Relaxed structures: SiGe

One point defect at a time was put into SiGe: Si vacancy (site 3 of 5); Ge vacancy (site 1 of 5). The perfect cell has 30 atoms. Its lattice was held, and the atoms relaxed.

SiGe (Cm), relaxed in PBEsol (GPAW):
{"group": "Cm", "cell": {"a": 13.031, "b": 3.931, "c": 9.623, "beta": 119.52}, "sites": [["Ge", "2a", 0.0035, 0, 0.5029], ["Ge", "2a", 0.0964, 0.5, 0.1493], ["Ge", "2a", 0.0997, 0.5, 0.8962], ["Ge", "2a", 0.1998, 0, 0.3061], ["Ge", "2a", 0.4003, 0, 0.3453], ["Si", "2a", 0.2053, 0, 0.5595], ["Si", "2a", 0.3007, 0.5, 0.9474], ["Si", "2a", 0.3019, 0.5, 0.7026], ["Si", "2a", 0.395, 0, 0.0921], ["Si", "2a", 0.4974, 0.5, 0.7486]]}

A neutral Si vacancy (site 3 of 5) in SiGe (Cm), 30-atom cell, spin-polarized, relaxed in PBEsol (GPAW):
29
Lattice="6.5154 -5.8967 -0.0014 -6.5154 -5.8967 0.0014 4.7402 0 -8.3747" pbc="T T T"
Si 2.924 -9.836 -7.567
Si 2.929 -5.897 -7.626
Si 2.924 -1.958 -7.567
Ge 5.318 -9.848 -7.243
Ge 5.318 -1.946 -7.243
Ge 5.303 -5.897 -7.114
Ge 5.942 -7.894 -5.84
Ge -0.702 -5.897 -5.819
Ge 5.942 -3.899 -5.84
Ge 1.77 -5.897 -5.505
Ge 1.843 -9.911 -5.378
Ge 1.843 -1.882 -5.378
Ge 2.413 -7.841 -4.164
Ge 2.413 -3.953 -4.164
Si 4.816 -7.86 -3.694
Ge -4.307 -5.897 -3.707
Si 4.816 -3.933 -3.694
Si -1.832 -5.897 -3.649
Si -1.157 -7.856 -2.475
Si 5.437 -5.897 -2.495
Si -1.157 -3.937 -2.475
Si 1.184 -7.89 -2.099
Si 1.184 -3.903 -2.099
Ge 1.743 -10.039 -1.091
Ge 1.743 -1.755 -1.091
Ge 1.812 -5.897 -0.866
Si -2.403 -7.86 -0.449
Si 4.217 -5.897 -0.448
Si -2.403 -3.933 -0.449

A neutral Ge vacancy (site 1 of 5) in SiGe (Cm), 30-atom cell, relaxed in PBEsol (GPAW):
29
Lattice="6.5154 -5.8967 -0.0014 -6.5154 -5.8967 0.0014 4.7402 0 -8.3747" pbc="T T T"
Si 3.282 -5.897 -7.702
Si 2.927 -9.826 -7.578
Si 2.927 -1.967 -7.578
Ge 5.307 -9.705 -7.101
Ge 5.307 -2.088 -7.101
Ge 5.816 -7.491 -5.921
Ge -0.551 -5.897 -5.864
Ge 5.816 -4.303 -5.921
Ge 1.948 -5.897 -5.606
Ge 1.735 -9.839 -5.469
Ge 1.735 -1.954 -5.469
Ge 2.385 -7.829 -4.153
Ge -4.083 -5.897 -4.154
Ge 2.385 -3.964 -4.153
Si 4.768 -7.827 -3.738
Si -1.682 -5.897 -3.706
Si 4.768 -3.966 -3.738
Si -1.146 -7.899 -2.527
Si -1.146 -3.894 -2.527
Si 5.249 -5.897 -2.431
Si 1.168 -7.822 -2.066
Si 7.64 -5.897 -2.087
Si 1.168 -3.971 -2.066
Ge 1.805 -9.83 -0.855
Ge 1.805 -1.963 -0.855
Ge 1.485 -5.897 -0.596
Si -2.288 -7.853 -0.448
Si 4.015 -5.897 -0.358
Si -2.288 -3.94 -0.448
